Triclinic Hf8AlGa3S2 from first principles

Hf8AlGa3S2 was modelled from Zr4Ga2S (C2/m) by replacing Zr by Hf, then replacing 25% of the Ga by Al in an ordered pattern.

How was it computed?
The geometry is from r2SCAN (VASP, 450 eV cutoff). Values from PBEsol (GPAW) and the machine-learned potential PET-OMAD-S follow a separate relaxation.

Computing times, on virtual CPUs of a shared Intel Xeon server
Method | k-points | One run
r2SCAN (VASP) | 6×5×5 | not given
r2SCAN (GPAW) | 6×5×5 | 9.6 min on 8 CPUs
PBEsol (GPAW) | 6×5×5 | 3.5 min on 8 CPUs
PET-OMAD-S | n/a | under 1 s on 1 CPU
One run is the wall time to compute the 14-atom cell from scratch, at fixed geometry with those k-points, plus any analysis of its bands, orbitals and charges, which differs between methods.

The formation energy's elemental references include the S8 molecule. The density of states is a broadened average over interpolated bands, and can be 20% or more from the value at the Fermi level itself.

Where are the atoms?
The crystal is triclinic (P1). Its primitive cell in POSCAR format:
Hf8AlGa3S2
1.0
-5.4812 1.8512 -0.023
-1.1215 1.8526 -6.449
0.0003 -7.4042 0.0018
S Al Ga Hf
2 1 3 8
Direct
0.0002 0 0.9998
0.0015 0.9997 0.5006
0.5712 0.6679 0.8106
0.5669 0.672 0.3088
0.4325 0.329 0.691
0.43 0.33 0.1896
0.167 0.6176 0.9461
0.1733 0.6183 0.4481
0.8263 0.3797 0.5487
0.8291 0.3805 0.055
0.2713 0.0765 0.8371
0.2697 0.0788 0.3369
0.7305 0.924 0.6629
0.7306 0.9259 0.1649

What does the calculation predict?
Method | Formation energy (eV/atom) | Volume per atom (Å³) | Bulk modulus (GPa) | Density of states within 0.4 eV of E_F (states/eV per atom)
r2SCAN | −0.785 | 18.68 | n/a | 0.55
PBEsol | −0.750 | 18.49 | n/a | 0.60
PET-OMAD-S | −0.773 | 18.45 | 121 | n/a

It has no band gap in r2SCAN, and the states at the Fermi level are mainly Hf d.

What is known of its stability?
At 0 K, PET-OMAD-S finds no imaginary vibration in a supercell of 56 atoms. Its r2SCAN energy of mixing from Hf4Ga2S and Hf4Al2S in the C2/m structure is +3 meV/atom.